Relaxed structures: HfZr2CN2

One point defect at a time was put into HfZr2CN2: C vacancy; N vacancy (next to 6 Zr); Hf vacancy. The perfect cell has 24 atoms. Its lattice was held, and the atoms relaxed.

A neutral C vacancy in HfZr2CN2 (P3m1), 24-atom cell, relaxed in r2SCAN (VASP):
{"group": "P3m1", "cell": {"a": 6.516, "c": 7.975}, "sites": [["C", "3d", 0.0001, 0.5001, 0.6724], ["Hf", "1c", "2/3", "1/3", 0.829], ["Hf", "3d", 0.1709, 0.3418, 0.8362], ["N", "1b", "1/3", "2/3", 0.995], ["N", "1c", "2/3", "1/3", 0.3322], ["N", "3d", 0.1665, 0.3331, 0.3269], ["N", "3d", 0.3327, 0.1664, 0.0006], ["Zr", "1a", 0, 0, 0.1668], ["Zr", "1b", "1/3", "2/3", 0.5049], ["Zr", "3d", 0.341, 0.1705, 0.4973], ["Zr", "3d", 0.5001, 0.0003, 0.1669]]}

A neutral C vacancy in HfZr2CN2 (P3m1), 24-atom cell, relaxed in PBEsol (Quantum ESPRESSO):
{"group": "P3m1", "cell": {"a": 6.472, "c": 7.917}, "sites": [["C", "3d", 0.0002, 0.5001, 0.6709], ["Hf", "1c", "2/3", "1/3", 0.8301], ["Hf", "3d", 0.1708, 0.3415, 0.8369], ["N", "1b", "1/3", "2/3", 0.9958], ["N", "1c", "2/3", "1/3", 0.3331], ["N", "3d", 0.1662, 0.3325, 0.3284], ["N", "3d", 0.3324, 0.1662, 0.0005], ["Zr", "1a", 0, 0, 0.1669], ["Zr", "1b", "1/3", "2/3", 0.5035], ["Zr", "3d", 0.3415, 0.1708, 0.4961], ["Zr", "3d", 0.5001, 0.0002, 0.167]]}
